Relaxed structures: RhZn2Ga

Superlattices of RhZn2Ga and RhLi2Ga were built with (010) interfaces. Each has n planes of Zn and then n of Li, and n was varied. Indices refer to the conventional cell of the ordered crystal (P21/m). Each stands free: its atoms and lattice relaxed, so the two kinds of layer share one in-plane lattice. The two pure crystals are given unstrained, in the same structure.

RhLiZnGa (Pm), 1 + 1 superlattice, relaxed in PBEsol (GPAW):
{"group": "Pm", "cell": {"a": 4.929, "b": 4.199, "c": 5.305, "beta": 97.02}, "sites": [["Ga", "1a", 0.6923, 0, 0.0409], ["Ga", "1b", 0.3466, 0.5, 0.9697], ["Li", "1b", 0.3452, 0.5, 0.4782], ["Li", "1b", 0.8632, 0.5, 0.3265], ["Rh", "1a", 0.198, 0, 0.1708], ["Rh", "1b", 0.8403, 0.5, 0.8236], ["Zn", "1a", 0.1048, 0, 0.6543], ["Zn", "1a", 0.6096, 0, 0.536]]}

RhLiZnGa (P-1), 2 + 2 superlattice, relaxed in PBEsol (GPAW):
{"group": "P-1", "cell": {"a": 4.959, "b": 5.304, "c": 8.424, "alpha": 90.73, "beta": 90.61, "gamma": 96.97}, "sites": [["Ga", "2i", 0.3273, 0.987, 0.378], ["Ga", "2i", 0.3287, 0.9491, 0.8733], ["Li", "2i", 0.1279, 0.6715, 0.6299], ["Li", "2i", 0.3446, 0.4903, 0.382], ["Rh", "2i", 0.1692, 0.1647, 0.6342], ["Rh", "2i", 0.1843, 0.1774, 0.1161], ["Zn", "2i", 0.101, 0.6604, 0.127], ["Zn", "2i", 0.3971, 0.4596, 0.8644]]}

RhLi2Ga (P21/m), relaxed in PBEsol (GPAW):
{"group": "P2_1/m", "cell": {"a": 5.052, "b": 4.316, "c": 5.36, "beta": 110.18}, "sites": [["Ga", "2e", 0.3465, 0.75, 0.1177], ["Li", "2e", 0.129, 0.25, 0.3713], ["Li", "2e", 0.3552, 0.75, 0.6362], ["Rh", "2e", 0.1511, 0.25, 0.888]]}
